RbLuAg8Sb4 (C2/m)

The starting structure is that of SrAg4Sb2 (R-3m), with Sr replaced by equal parts of Rb and Lu in one ordered arrangement.

Method
Structure relaxed by PBE in a DFT program. Relaxed separately: the machine-learned potential PET-OMAD-S and r2SCAN.

Computing times, on virtual CPUs of a shared Intel Xeon (Granite Rapids) server
Method | k-points | One run
PBE | 7×7×4 | 3.1 min on 4 CPUs
r2SCAN | 7×7×4 | 1.9 min on 4 CPUs
PET-OMAD-S | n/a | under 1 s on 1 CPU
One run is the wall time to compute the 14-atom cell from scratch, at fixed geometry with those k-points, plus any analysis of its bands, orbitals and charges, which differs between methods.

The density of states is a broadened average over interpolated bands, and can be 20% or more from the value at the Fermi level itself.

Structure
data_RbLuAg8Sb4
_symmetry_space_group_name_H-M 'C2/m'
_symmetry_Int_Tables_number 12
_cell_length_a 17.285
_cell_length_b 4.554
_cell_length_c 8.714
_cell_angle_alpha 90
_cell_angle_beta 107.11
_cell_angle_gamma 90
loop_
_atom_site_label
_atom_site_fract_x
_atom_site_fract_y
_atom_site_fract_z
Rb1 0 0 0
Ag1 0.2798 0 0.4177
Ag2 0.2129 0 0.0714
Ag3 0.1599 0 0.7273
Ag4 0.6588 0 0.2322
Sb1 0.1059 0 0.397
Sb2 0.3836 0 0.1289
Lu1 0 0.5 0.5

Stability
At 0 K, PET-OMAD-S finds no imaginary vibration at the zone centre.

Properties
Property | PBE | PET-OMAD-S | r2SCAN
Formation energy (eV/atom) | −0.134 | −0.130 | −0.173
Volume per atom (Å³) | 23.41 | 21.96 | 22.99
Bulk modulus (GPa) | n/a | 58 | n/a
Density of states within 0.4 eV of E_F (states/eV per atom) | 0.22 | n/a | 0.18

It has no band gap in PBE.